Relaxed structures: Bi2CoAlO6

Biaxial strain was applied to Bi2CoAlO6 in the (001) plane. Positive strain is tensile. Indices refer to the conventional cell of the ordered crystal (Pmm2). On the tetragonal axes of the simpler crystal in which Al and Co aren't told apart, (001) is of the type {001}. The atoms and the rest of the lattice relaxed, so that the only stress is the imposed one.

Bi2CoAlO6 (Pmm2), -0.8% biaxial strain in the (001) plane, spin-polarized, not the ground state, relaxed in rev-vdW-DF2 (VASP):
{"group": "Pmm2", "cell": {"a": 3.652, "b": 7.323, "c": 4.729}, "sites": [["Al", "1c", 0.5, 0, 0.419], ["Bi", "2g", 0, 0.2446, 0.9863], ["Co", "1d", 0.5, 0.5, 0.4318], ["O", "1a", 0, 0, 0.2984], ["O", "1b", 0, 0.5, 0.2625], ["O", "1c", 0.5, 0, 0.7948], ["O", "1d", 0.5, 0.5, 0.8006], ["O", "2h", 0.5, 0.2412, 0.2816]]}

Bi2CoAlO6 (Pmm2), -1.6% biaxial strain in the (001) plane, spin-polarized, not the ground state, relaxed in rev-vdW-DF2 (VASP):
{"group": "Pmm2", "cell": {"a": 3.622, "b": 7.264, "c": 4.769}, "sites": [["Al", "1c", 0.5, 0, 0.4204], ["Bi", "2g", 0, 0.245, 0.9861], ["Co", "1d", 0.5, 0.5, 0.4338], ["O", "1a", 0, 0, 0.2983], ["O", "1b", 0, 0.5, 0.2626], ["O", "1c", 0.5, 0, 0.7931], ["O", "1d", 0.5, 0.5, 0.8001], ["O", "2h", 0.5, 0.2417, 0.2812]]}

Bi2CoAlO6 (Pmm2), -2.4% biaxial strain in the (001) plane, spin-polarized, not the ground state, relaxed in rev-vdW-DF2 (VASP):
{"group": "Pmm2", "cell": {"a": 3.593, "b": 7.204, "c": 4.81}, "sites": [["Al", "1c", 0.5, 0, 0.4216], ["Bi", "2g", 0, 0.2454, 0.9859], ["Co", "1d", 0.5, 0.5, 0.4359], ["O", "1a", 0, 0, 0.2983], ["O", "1b", 0, 0.5, 0.2626], ["O", "1c", 0.5, 0, 0.7915], ["O", "1d", 0.5, 0.5, 0.7997], ["O", "2h", 0.5, 0.2423, 0.2808]]}

Bi2CoAlO6 (Pmm2), -2.4% biaxial strain in the (001) plane, other dimensions held, spin-polarized, not the ground state, relaxed in rev-vdW-DF2 (VASP):
{"group": "Pmm2", "cell": {"a": 3.593, "b": 7.204, "c": 4.687}, "sites": [["Al", "1c", 0.5, 0, 0.4187], ["Bi", "2g", 0, 0.2455, 0.9795], ["Co", "1d", 0.5, 0.5, 0.4348], ["O", "1a", 0, 0, 0.299], ["O", "1b", 0, 0.5, 0.2635], ["O", "1c", 0.5, 0, 0.7973], ["O", "1d", 0.5, 0.5, 0.8071], ["O", "2h", 0.5, 0.2425, 0.2819]]}
